Relaxed structures: Cu2Zn3

One point defect at a time was put into Cu2Zn3: Zn vacancy (site 1 of 2); C interstitial. The perfect cell has 30 atoms. Its lattice was held, and the atoms relaxed.

A neutral Zn vacancy (site 1 of 2) in Cu2Zn3 (Fdd2), 30-atom cell, relaxed in r2SCAN:
29
Lattice="-4.3586 -6.1841 0 -4.3586 6.1841 0 -4.3586 0 -7.1175" pbc="T T T"
Cu -8.927 -3.697 -7.098
Cu -8.508 3.697 -7.098
Zn -6.538 -3.092 -6.161
Zn -10.517 -1.831 -6.151
Zn -6.917 1.831 -6.151
Cu -6.277 -0.591 -5.906
Cu -11.158 0.591 -5.906
Zn -8.717 0 -5.001
Zn -3.948 -1.224 -4.837
Zn -4.769 1.224 -4.837
Cu -8.514 -2.501 -4.725
Cu -8.921 2.501 -4.725
Zn -6.538 3.092 -3.784
Zn -6.945 -4.368 -3.73
Zn -6.131 -1.816 -3.73
Cu -6.814 0.621 -3.552
Cu -6.262 5.564 -3.552
Zn -8.29 -1.278 -2.513
Zn -9.144 1.278 -2.513
Cu -4.126 -2.397 -2.361
Cu -4.591 2.397 -2.361
Zn -6.538 -3.092 -1.447
Zn -6.931 1.811 -1.352
Zn -6.145 4.373 -1.352
Cu -6.117 -0.597 -1.33
Cu -2.6 0.597 -1.33
Zn -8.717 0 -0.27
Zn -3.938 -1.244 -0.158
Zn -4.779 1.244 -0.158

A neutral Zn vacancy (site 1 of 2) in Cu2Zn3 (Fdd2), 30-atom cell, relaxed in PBEsol:
29
Lattice="-4.3452 -6.1625 0 -4.3452 6.1625 0 -4.3452 0 -7.0827" pbc="T T T"
Cu -8.897 -3.682 -7.057
Cu -8.484 3.682 -7.057
Zn -6.518 -3.081 -6.129
Zn -10.488 -1.823 -6.128
Zn -6.893 1.823 -6.128
Cu -6.258 -0.586 -5.877
Cu -11.123 0.586 -5.877
Zn -8.69 0 -4.977
Zn -3.937 -1.217 -4.809
Zn -4.753 1.217 -4.809
Cu -8.493 -2.493 -4.698
Cu -8.888 2.493 -4.698
Zn -6.518 3.081 -3.77
Zn -6.922 -4.35 -3.713
Zn -6.114 -1.812 -3.713
Cu -6.792 0.617 -3.532
Cu -6.244 5.546 -3.532
Zn -8.264 -1.275 -2.497
Zn -9.117 1.275 -2.497
Cu -4.113 -2.381 -2.348
Cu -4.578 2.381 -2.348
Zn -6.518 -3.081 -1.44
Cu -6.08 -0.59 -1.339
Cu -2.61 0.59 -1.339
Zn -6.912 1.807 -1.344
Zn -6.124 4.355 -1.344
Zn -8.69 0 -0.272
Zn -3.924 -1.24 -0.153
Zn -4.767 1.24 -0.153

A neutral C interstitial in Cu2Zn3 (Fdd2), 30-atom cell, relaxed in r2SCAN (doubtful: the result may have an error that comes from the set-up or the analysis):
31
Lattice="-4.3586 -6.1841 0 -4.3586 6.1841 0 -4.3586 0 -7.1175" pbc="T T T"
Zn -8.386 1.27 -7.096
Cu -10.707 0.596 -6.279
Cu -6.789 -0.605 -6.163
Zn -6.057 1.911 -6.14
Zn -6.866 4.36 -5.995
Zn -6.355 -3.104 -5.838
Cu -8.813 -2.521 -5.021
Zn -4.711 -1.29 -4.858
Zn -3.924 1.173 -4.916
Cu -8.367 2.466 -4.933
Zn -8.789 -0.046 -4.775
Cu -6.243 0.669 -3.975
Cu -6.808 5.558 -3.819
Zn -6.085 -4.409 -3.64
Zn -6.855 -1.798 -3.63
Zn -6.443 3.126 -3.566
Cu -4.117 2.329 -2.767
Zn -8.147 1.177 -2.587
Cu -4.607 -2.603 -2.493
Zn -9.07 -1.36 -2.522
Zn -4.511 -0.143 -2.414
Cu -2.311 0.538 -1.548
C -5.261 -4.305 -1.351
Cu -6.807 -0.594 -1.379
Zn -2.511 -1.859 -1.265
Zn -6.036 1.84 -1.325
Zn -6.778 -2.999 -1.224
Zn -0.194 0.031 -0.183
Cu -4.563 3.755 -0.236
Cu -3.823 -3.737 -0.118
Zn -4.704 -1.268 -0.084

A neutral C interstitial in Cu2Zn3 (Fdd2), 30-atom cell, relaxed in PBEsol (doubtful: the result may have an error that comes from the set-up or the analysis):
31
Lattice="-4.3452 -6.1625 0 -4.3452 6.1625 0 -4.3452 0 -7.0827" pbc="T T T"
Zn -8.355 1.259 -7.067
Cu -10.67 0.592 -6.248
Cu -6.76 -0.602 -6.142
Zn -6.039 1.904 -6.115
Zn -6.85 4.341 -5.967
Zn -6.343 -3.092 -5.797
Cu -8.793 -2.512 -4.996
Zn -3.912 1.169 -4.894
Cu -8.347 2.458 -4.914
Zn -4.697 -1.287 -4.826
Zn -8.754 -0.043 -4.753
Cu -6.221 0.661 -3.958
Cu -6.781 5.543 -3.809
Zn -6.068 -4.391 -3.618
Zn -6.841 -1.794 -3.608
Zn -6.43 3.114 -3.548
Cu -4.111 2.331 -2.757
Zn -8.119 1.173 -2.575
Cu -4.602 -2.596 -2.473
Zn -9.05 -1.343 -2.505
Zn -4.486 -0.138 -2.4
Cu -2.284 0.529 -1.542
Cu -6.779 -0.589 -1.38
C -5.241 -4.28 -1.348
Zn -2.509 -1.858 -1.26
Zn -6.017 1.834 -1.316
Zn -6.766 -2.992 -1.211
Zn -0.179 0.032 -0.176
Cu -4.56 3.739 -0.232
Cu -3.811 -3.724 -0.12
Zn -4.694 -1.271 -0.084
